Relaxed structures: V2Al

Biaxial strain was applied to V2Al in the (010) plane. Positive strain is tensile. The atoms and the rest of the lattice relaxed, so that the only stress is the imposed one.

V2Al (Cmcm), relaxed in GAM (VASP):
{"group": "Cmcm", "cell": {"a": 4.255, "b": 9.388, "c": 4.183}, "sites": [["Al", "4c", 0, 0.4126, 0.75], ["V", "4c", 0, 0.0897, 0.75], ["V", "4c", 0, 0.246, 0.25]]}

V2Al (Cmcm), relaxed in HISS (our DFT code):
{"group": "Cmcm", "cell": {"a": 4.221, "b": 9.383, "c": 4.101}, "sites": [["Al", "4c", 0, 0.4102, 0.75], ["V", "4c", 0, 0.0915, 0.75], ["V", "4c", 0, 0.2457, 0.25]]}

V2Al (Cmcm), +1% biaxial strain in the (010) plane, relaxed in r2SCAN (our DFT code):
{"group": "Cmcm", "cell": {"a": 4.293, "b": 9.262, "c": 4.203}, "sites": [["Al", "4c", 0, 0.412, 0.75], ["V", "4c", 0, 0.0916, 0.75], ["V", "4c", 0, 0.2461, 0.25]]}

V2Al (Cmcm), +1% biaxial strain in the (010) plane, relaxed in PBEsol (our DFT code):
{"group": "Cmcm", "cell": {"a": 4.278, "b": 9.175, "c": 4.186}, "sites": [["Al", "4c", 0, 0.4117, 0.75], ["V", "4c", 0, 0.0923, 0.75], ["V", "4c", 0, 0.2455, 0.25]]}

V2Al (Cmcm), +1% biaxial strain in the (010) plane, relaxed in GAM (VASP):
{"group": "Cmcm", "cell": {"a": 4.297, "b": 9.26, "c": 4.225}, "sites": [["Al", "4c", 0, 0.4125, 0.75], ["V", "4c", 0, 0.09, 0.75], ["V", "4c", 0, 0.2461, 0.25]]}

V2Al (Cmcm), +1% biaxial strain in the (010) plane, relaxed in r2SCAN+D3(BJ)-ATM (our DFT code):
{"group": "Cmcm", "cell": {"a": 4.278, "b": 9.222, "c": 4.189}, "sites": [["Al", "4c", 0, 0.4121, 0.75], ["V", "4c", 0, 0.0914, 0.75], ["V", "4c", 0, 0.2462, 0.25]]}

V2Al (Cmcm), +1% biaxial strain in the (010) plane, relaxed in HSE06 (our DFT code):
{"group": "Cmcm", "cell": {"a": 4.276, "b": 9.27, "c": 4.173}, "sites": [["Al", "4c", 0, 0.4104, 0.75], ["V", "4c", 0, 0.0919, 0.75], ["V", "4c", 0, 0.246, 0.25]]}

V2Al (Cmcm), +1% biaxial strain in the (010) plane, relaxed in HISS (our DFT code):
{"group": "Cmcm", "cell": {"a": 4.264, "b": 9.268, "c": 4.142}, "sites": [["Al", "4c", 0, 0.41, 0.75], ["V", "4c", 0, 0.0918, 0.75], ["V", "4c", 0, 0.2458, 0.25]]}

V2Al (Cmcm), +2% biaxial strain in the (010) plane, relaxed in r2SCAN (our DFT code):
{"group": "Cmcm", "cell": {"a": 4.335, "b": 9.145, "c": 4.245}, "sites": [["Al", "4c", 0, 0.4118, 0.75], ["V", "4c", 0, 0.0918, 0.75], ["V", "4c", 0, 0.2461, 0.25]]}

V2Al (Cmcm), +2% biaxial strain in the (010) plane, relaxed in PBEsol (our DFT code):
{"group": "Cmcm", "cell": {"a": 4.32, "b": 9.057, "c": 4.228}, "sites": [["Al", "4c", 0, 0.4116, 0.75], ["V", "4c", 0, 0.0925, 0.75], ["V", "4c", 0, 0.2453, 0.25]]}

V2Al (Cmcm), +2% biaxial strain in the (010) plane, relaxed in GAM (VASP):
{"group": "Cmcm", "cell": {"a": 4.34, "b": 9.138, "c": 4.266}, "sites": [["Al", "4c", 0, 0.4125, 0.75], ["V", "4c", 0, 0.0901, 0.75], ["V", "4c", 0, 0.2461, 0.25]]}

V2Al (Cmcm), +2% biaxial strain in the (010) plane, relaxed in r2SCAN+D3(BJ)-ATM (our DFT code):
{"group": "Cmcm", "cell": {"a": 4.321, "b": 9.106, "c": 4.231}, "sites": [["Al", "4c", 0, 0.412, 0.75], ["V", "4c", 0, 0.0916, 0.75], ["V", "4c", 0, 0.2461, 0.25]]}

V2Al (Cmcm), +2% biaxial strain in the (010) plane, relaxed in HSE06 (our DFT code):
{"group": "Cmcm", "cell": {"a": 4.318, "b": 9.163, "c": 4.214}, "sites": [["Al", "4c", 0, 0.4102, 0.75], ["V", "4c", 0, 0.0921, 0.75], ["V", "4c", 0, 0.246, 0.25]]}

V2Al (Cmcm), +2% biaxial strain in the (010) plane, relaxed in HISS (our DFT code):
{"group": "Cmcm", "cell": {"a": 4.306, "b": 9.157, "c": 4.183}, "sites": [["Al", "4c", 0, 0.4098, 0.75], ["V", "4c", 0, 0.092, 0.75], ["V", "4c", 0, 0.2458, 0.25]]}

V2Al (Cmcm), +3% biaxial strain in the (010) plane, relaxed in r2SCAN (our DFT code):
{"group": "Cmcm", "cell": {"a": 4.378, "b": 9.034, "c": 4.286}, "sites": [["Al", "4c", 0, 0.4118, 0.75], ["V", "4c", 0, 0.0919, 0.75], ["V", "4c", 0, 0.2459, 0.25]]}

V2Al (Cmcm), +3% biaxial strain in the (010) plane, relaxed in PBEsol (our DFT code):
{"group": "Cmcm", "cell": {"a": 4.363, "b": 8.944, "c": 4.269}, "sites": [["Al", "4c", 0, 0.4116, 0.75], ["V", "4c", 0, 0.0927, 0.75], ["V", "4c", 0, 0.245, 0.25]]}

V2Al (Cmcm), +3% biaxial strain in the (010) plane, relaxed in GAM (VASP):
{"group": "Cmcm", "cell": {"a": 4.383, "b": 9.024, "c": 4.308}, "sites": [["Al", "4c", 0, 0.4125, 0.75], ["V", "4c", 0, 0.0902, 0.75], ["V", "4c", 0, 0.2459, 0.25]]}

V2Al (Cmcm), +3% biaxial strain in the (010) plane, relaxed in r2SCAN+D3(BJ)-ATM (our DFT code):
{"group": "Cmcm", "cell": {"a": 4.363, "b": 8.995, "c": 4.272}, "sites": [["Al", "4c", 0, 0.412, 0.75], ["V", "4c", 0, 0.0917, 0.75], ["V", "4c", 0, 0.2459, 0.25]]}

V2Al (Cmcm), +3% biaxial strain in the (010) plane, relaxed in HSE06 (our DFT code):
{"group": "Cmcm", "cell": {"a": 4.36, "b": 9.058, "c": 4.256}, "sites": [["Al", "4c", 0, 0.4101, 0.75], ["V", "4c", 0, 0.0921, 0.75], ["V", "4c", 0, 0.2459, 0.25]]}

V2Al (Cmcm), +3% biaxial strain in the (010) plane, relaxed in HISS (our DFT code):
{"group": "Cmcm", "cell": {"a": 4.348, "b": 9.041, "c": 4.224}, "sites": [["Al", "4c", 0, 0.4095, 0.75], ["V", "4c", 0, 0.0921, 0.75], ["V", "4c", 0, 0.2458, 0.25]]}

V2Al (Cmcm), +3% biaxial strain in the (010) plane, other dimensions held, relaxed in r2SCAN (our DFT code):
{"group": "Cmcm", "cell": {"a": 4.378, "b": 9.386, "c": 4.286}, "sites": [["Al", "4c", 0, 0.4109, 0.75], ["V", "4c", 0, 0.0925, 0.75], ["V", "4c", 0, 0.246, 0.25]]}

V2Al (Cmcm), +3% biaxial strain in the (010) plane, other dimensions held, relaxed in PBEsol (our DFT code):
{"group": "Cmcm", "cell": {"a": 4.363, "b": 9.301, "c": 4.269}, "sites": [["Al", "4c", 0, 0.4106, 0.75], ["V", "4c", 0, 0.0932, 0.75], ["V", "4c", 0, 0.2452, 0.25]]}

V2Al (Cmcm), +3% biaxial strain in the (010) plane, other dimensions held, relaxed in GAM (VASP):
{"group": "Cmcm", "cell": {"a": 4.383, "b": 9.388, "c": 4.308}, "sites": [["Al", "4c", 0, 0.4119, 0.75], ["V", "4c", 0, 0.0905, 0.75], ["V", "4c", 0, 0.2459, 0.25]]}

V2Al (Cmcm), +3% biaxial strain in the (010) plane, other dimensions held, relaxed in r2SCAN+D3(BJ)-ATM (our DFT code):
{"group": "Cmcm", "cell": {"a": 4.363, "b": 9.345, "c": 4.272}, "sites": [["Al", "4c", 0, 0.4111, 0.75], ["V", "4c", 0, 0.0923, 0.75], ["V", "4c", 0, 0.246, 0.25]]}

V2Al (Cmcm), +3% biaxial strain in the (010) plane, other dimensions held, relaxed in HSE06 (our DFT code):
{"group": "Cmcm", "cell": {"a": 4.36, "b": 9.386, "c": 4.256}, "sites": [["Al", "4c", 0, 0.4092, 0.75], ["V", "4c", 0, 0.0931, 0.75], ["V", "4c", 0, 0.246, 0.25]]}

V2Al (Cmcm), +3% biaxial strain in the (010) plane, other dimensions held, relaxed in HISS (our DFT code):
{"group": "Cmcm", "cell": {"a": 4.348, "b": 9.381, "c": 4.224}, "sites": [["Al", "4c", 0, 0.4086, 0.75], ["V", "4c", 0, 0.0931, 0.75], ["V", "4c", 0, 0.2457, 0.25]]}
